Crystal record: Cs2Se2O5 (P1)

The starting structure is a calculated one from the Alexandria database (agm005566322).

The geometry is from PBEsol (our DFT code, 420 eV cutoff). Single-point runs followed with the hybrid HSE06 (VASP). Values from the machine-learned potential SevenNet-l3i5 follow a separate relaxation.

Computing times, on virtual CPUs of a shared AMD EPYC server
Method | k-points | One run
PBEsol (our DFT code) | 5×6×4 | 1.7 min on 1 CPU
Hartree-Fock (VASP) | 3×3×2 | not given
HSE06 (VASP) | 3×3×2 | not given
HSE06+BSE (VASP) | 5×6×4 | not given
SevenNet-l3i5 | n/a | under 1 s on 1 CPU
One run is the wall time to compute the 9-atom cell from scratch, at fixed geometry with those k-points, plus any analysis of its bands, orbitals and charges, which differs between methods. The time of a method with +BSE in its name includes its semilocal bands and screening, but not the run whose gap it borrows.

data_Cs2Se2O5
_symmetry_space_group_name_H-M 'P1'
_symmetry_Int_Tables_number 1
_cell_length_a 5.357
_cell_length_b 6.086
_cell_length_c 7.996
_cell_angle_alpha 109.17
_cell_angle_beta 107.67
_cell_angle_gamma 92.56
loop_
_atom_site_label
_atom_site_fract_x
_atom_site_fract_y
_atom_site_fract_z
O1 0.6976 0.4695 0.931
O2 0.4666 0.2834 0.118
O3 0.8588 0.8067 0.5951
O4 0.0696 0.0389 0.425
O5 0.5996 0.7635 0.2339
Se1 0.9399 0.7731 0.4041
Se2 0.4562 0.494 0.0255
Cs1 0.9023 0.0097 0.9999
Cs2 0.6078 0.2838 0.5163

At 0 K, PBEsol finds no imaginary vibration at the zone centre.

Property | PBEsol | HSE06 | SevenNet-l3i5
Band gap (eV) | 3.80 | 5.15 | n/a
Formation energy (eV/atom) | −1.316 | n/a | −1.273
Volume per atom (Å³) | 25.73 | n/a | 27.69
Mean static permittivity | 5.6 | n/a | n/a
Bulk modulus (GPa) | 9 | n/a | 9

In PBEsol the gap is indirect; the valence edge is mainly O p; the conduction edge is mainly Se p and O p. Hartree-Fock typically makes a semiconductor's gap 5.9 eV too wide. Hartree-Fock in the program VASP disagrees on the band gap, giving 12.35 eV. Local-orbital LDA in the program SIESTA has no result, as its relaxation didn't settle in 14 steps. r2SCAN in our DFT code has no result, as it relaxes the crystal to another structure. Excitons were added by the Bethe-Salpeter equation (HSE06+BSE, in VASP), on PBEsol bands moved rigidly to the gap of HSE06. In tests, such excitons' binding energies lay up to 35% above those of published calculations. The ions are held still. In a polar crystal their screening weakens the real binding, at times severalfold if it is well under 1 eV. The equation's k-mesh and limited bands can put its refractive index 5% off, or 10% near the absorption edge. HSE06's gap is often 1 to 3 eV too narrow in a wide-gap crystal, and about 1 eV in a thin film, which puts the excitons too low by as much, and an index up to 15% too high. In HSE06+BSE, the lowest direct exciton's binding energy is 2.46 eV, the lowest bright exciton's energy is 2.75 eV and the mean refractive index at 589 nm is 1.76. The binding energy counts from the smallest direct gap, and that exciton is bright.